Relaxed structures: SnSiC2

Biaxial strain was applied to SnSiC2 in the (0001) plane. Positive strain is tensile. Indices refer to the conventional cell of the ordered crystal (P3m1). The atoms and the rest of the lattice relaxed, so that the only stress is the imposed one.

SnSiC2 (P3m1), -2.4% biaxial strain in the (0001) plane, relaxed in PBE (GPAW):
{"group": "P3m1", "cell": {"a": 3.268, "c": 16.649}, "sites": [["C", "1a", 0, 0, 0.2163], ["C", "1a", 0, 0, 0.517], ["C", "1b", "1/3", "2/3", 0.3669], ["C", "1b", "1/3", "2/3", 0.8857], ["C", "1c", "2/3", "1/3", 0.0682], ["C", "1c", "2/3", "1/3", 0.7033], ["Si", "1a", 0, 0, 0.3303], ["Si", "1b", "1/3", "2/3", 0.4814], ["Si", "1c", "2/3", "1/3", 0.1797], ["Sn", "1a", 0, 0, 0.6499], ["Sn", "1b", "1/3", "2/3", 0.015], ["Sn", "1c", "2/3", "1/3", 0.8326]]}

SnSiC2 (P3m1), -1.2% biaxial strain in the (0001) plane, relaxed in PBE (GPAW):
{"group": "P3m1", "cell": {"a": 3.309, "c": 16.588}, "sites": [["C", "1a", 0, 0, 0.2159], ["C", "1a", 0, 0, 0.5171], ["C", "1b", "1/3", "2/3", 0.3667], ["C", "1b", "1/3", "2/3", 0.8851], ["C", "1c", "2/3", "1/3", 0.0674], ["C", "1c", "2/3", "1/3", 0.7029], ["Si", "1a", 0, 0, 0.3304], ["Si", "1b", "1/3", "2/3", 0.4818], ["Si", "1c", "2/3", "1/3", 0.1796], ["Sn", "1a", 0, 0, 0.6507], ["Sn", "1b", "1/3", "2/3", 0.0153], ["Sn", "1c", "2/3", "1/3", 0.8332]]}

SnSiC2 (P3m1), +1.2% biaxial strain in the (0001) plane, relaxed in PBE (GPAW):
{"group": "P3m1", "cell": {"a": 3.389, "c": 16.471}, "sites": [["C", "1a", 0, 0, 0.2153], ["C", "1a", 0, 0, 0.5174], ["C", "1b", "1/3", "2/3", 0.3665], ["C", "1b", "1/3", "2/3", 0.884], ["C", "1c", "2/3", "1/3", 0.066], ["C", "1c", "2/3", "1/3", 0.7023], ["Si", "1a", 0, 0, 0.3307], ["Si", "1b", "1/3", "2/3", 0.4824], ["Si", "1c", "2/3", "1/3", 0.1793], ["Sn", "1a", 0, 0, 0.6522], ["Sn", "1b", "1/3", "2/3", 0.0159], ["Sn", "1c", "2/3", "1/3", 0.8342]]}

SnSiC2 (P3m1), +2.4% biaxial strain in the (0001) plane, relaxed in PBE (GPAW):
{"group": "P3m1", "cell": {"a": 3.429, "c": 16.416}, "sites": [["C", "1a", 0, 0, 0.215], ["C", "1a", 0, 0, 0.5176], ["C", "1b", "1/3", "2/3", 0.3664], ["C", "1b", "1/3", "2/3", 0.8835], ["C", "1c", "2/3", "1/3", 0.0653], ["C", "1c", "2/3", "1/3", 0.7021], ["Si", "1a", 0, 0, 0.3308], ["Si", "1b", "1/3", "2/3", 0.4827], ["Si", "1c", "2/3", "1/3", 0.1792], ["Sn", "1a", 0, 0, 0.6529], ["Sn", "1b", "1/3", "2/3", 0.0161], ["Sn", "1c", "2/3", "1/3", 0.8346]]}

SnSiC2 (P3m1), +2.4% biaxial strain in the (0001) plane, other dimensions held, relaxed in PBE (GPAW):
{"group": "P3m1", "cell": {"a": 3.429, "c": 16.526}, "sites": [["C", "1a", 0, 0, 0.2151], ["C", "1a", 0, 0, 0.5176], ["C", "1b", "1/3", "2/3", 0.3665], ["C", "1b", "1/3", "2/3", 0.8837], ["C", "1c", "2/3", "1/3", 0.0655], ["C", "1c", "2/3", "1/3", 0.7022], ["Si", "1a", 0, 0, 0.3306], ["Si", "1b", "1/3", "2/3", 0.4825], ["Si", "1c", "2/3", "1/3", 0.1791], ["Sn", "1a", 0, 0, 0.6528], ["Sn", "1b", "1/3", "2/3", 0.016], ["Sn", "1c", "2/3", "1/3", 0.8345]]}
